Relaxed structures: MoFe2ScN

In MoFe2ScN, every Mo atom was replaced by V, Cr or W. Each began in the structure of MoFe2ScN, and the atoms and the lattice relaxed within its symmetry.

MoFe2ScN (P4/mmm), spin-polarized, relaxed in r2SCAN (our DFT code):
{"group": "P4/mmm", "cell": {"a": 3.958, "c": 4.112}, "sites": [["Fe", "2e", 0, 0.5, 0.5], ["Mo", "1a", 0, 0, 0], ["N", "1b", 0, 0, 0.5], ["Sc", "1c", 0.5, 0.5, 0]]}

MoFe2ScN (P4/mmm), spin-polarized, relaxed in PBEsol (our DFT code):
{"group": "P4/mmm", "cell": {"a": 3.848, "c": 4.079}, "sites": [["Fe", "2e", 0, 0.5, 0.5], ["Mo", "1a", 0, 0, 0], ["N", "1b", 0, 0, 0.5], ["Sc", "1c", 0.5, 0.5, 0]]}

MoFe2ScN (P4/mmm), spin-polarized, relaxed in TM (VASP):
{"group": "P4/mmm", "cell": {"a": 3.913, "c": 4.093}, "sites": [["Fe", "2e", 0, 0.5, 0.5], ["Mo", "1a", 0, 0, 0], ["N", "1b", 0, 0, 0.5], ["Sc", "1c", 0.5, 0.5, 0]]}

MoFe2ScN (P4/mmm), spin-polarized, relaxed in HSE06 (our DFT code):
{"group": "P4/mmm", "cell": {"a": 3.985, "c": 4.175}, "sites": [["Fe", "2e", 0, 0.5, 0.5], ["Mo", "1a", 0, 0, 0], ["N", "1b", 0, 0, 0.5], ["Sc", "1c", 0.5, 0.5, 0]]}

VFe2ScN (P4/mmm), spin-polarized, relaxed in PBEsol (our DFT code):
{"group": "P4/mmm", "cell": {"a": 3.825, "c": 3.901}, "sites": [["Fe", "2e", 0, 0.5, 0.5], ["N", "1b", 0, 0, 0.5], ["Sc", "1c", 0.5, 0.5, 0], ["V", "1a", 0, 0, 0]]}

VFe2ScN (P4/mmm), spin-polarized, relaxed in TM (VASP):
{"group": "P4/mmm", "cell": {"a": 3.89, "c": 3.948}, "sites": [["Fe", "2e", 0, 0.5, 0.5], ["N", "1b", 0, 0, 0.5], ["Sc", "1c", 0.5, 0.5, 0], ["V", "1a", 0, 0, 0]]}

VFe2ScN (P4/mmm), spin-polarized, relaxed in HSE06 (our DFT code) (doubtful):
{"group": "P4/mmm", "cell": {"a": 4.022, "c": 3.999}, "sites": [["Fe", "2e", 0, 0.5, 0.5], ["N", "1b", 0, 0, 0.5], ["Sc", "1c", 0.5, 0.5, 0], ["V", "1a", 0, 0, 0]]}

CrFe2ScN (P4/mmm), spin-polarized, relaxed in HSE06 (our DFT code) (doubtful):
{"group": "P4/mmm", "cell": {"a": 4.032, "c": 4.147}, "sites": [["Cr", "1a", 0, 0, 0], ["Fe", "2e", 0, 0.5, 0.5], ["N", "1b", 0, 0, 0.5], ["Sc", "1c", 0.5, 0.5, 0]]}

WFe2ScN (P4/mmm), spin-polarized, relaxed in PBEsol (our DFT code):
{"group": "P4/mmm", "cell": {"a": 3.883, "c": 4.047}, "sites": [["Fe", "2e", 0, 0.5, 0.5], ["N", "1b", 0, 0, 0.5], ["Sc", "1c", 0.5, 0.5, 0], ["W", "1a", 0, 0, 0]]}

WFe2ScN (P4/mmm), spin-polarized, relaxed in TM (VASP):
{"group": "P4/mmm", "cell": {"a": 3.951, "c": 4.052}, "sites": [["Fe", "2e", 0, 0.5, 0.5], ["N", "1b", 0, 0, 0.5], ["Sc", "1c", 0.5, 0.5, 0], ["W", "1a", 0, 0, 0]]}

WFe2ScN (P4/mmm), spin-polarized, relaxed in HSE06 (our DFT code) (doubtful):
{"group": "P4/mmm", "cell": {"a": 4.054, "c": 4.079}, "sites": [["Fe", "2e", 0, 0.5, 0.5], ["N", "1b", 0, 0, 0.5], ["Sc", "1c", 0.5, 0.5, 0], ["W", "1a", 0, 0, 0]]}

CrFe2ScN (P4/mmm), held on the lattice of MoFe2ScN, spin-polarized, relaxed in r2SCAN (our DFT code):
{"group": "P4/mmm", "cell": {"a": 3.958, "c": 4.112}, "sites": [["Cr", "1a", 0, 0, 0], ["Fe", "2e", 0, 0.5, 0.5], ["N", "1b", 0, 0, 0.5], ["Sc", "1c", 0.5, 0.5, 0]]}

CrFe2ScN (P4/mmm), held on the lattice of MoFe2ScN, spin-polarized, relaxed in PBEsol (our DFT code):
{"group": "P4/mmm", "cell": {"a": 3.848, "c": 4.079}, "sites": [["Cr", "1a", 0, 0, 0], ["Fe", "2e", 0, 0.5, 0.5], ["N", "1b", 0, 0, 0.5], ["Sc", "1c", 0.5, 0.5, 0]]}

CrFe2ScN (P4/mmm), held on the lattice of MoFe2ScN, spin-polarized, relaxed in TM (VASP):
{"group": "P4/mmm", "cell": {"a": 3.913, "c": 4.093}, "sites": [["Cr", "1a", 0, 0, 0], ["Fe", "2e", 0, 0.5, 0.5], ["N", "1b", 0, 0, 0.5], ["Sc", "1c", 0.5, 0.5, 0]]}

CrFe2ScN (P4/mmm), held on the lattice of MoFe2ScN, spin-polarized, relaxed in HSE06 (our DFT code) (doubtful):
{"group": "P4/mmm", "cell": {"a": 3.985, "c": 4.175}, "sites": [["Cr", "1a", 0, 0, 0], ["Fe", "2e", 0, 0.5, 0.5], ["N", "1b", 0, 0, 0.5], ["Sc", "1c", 0.5, 0.5, 0]]}
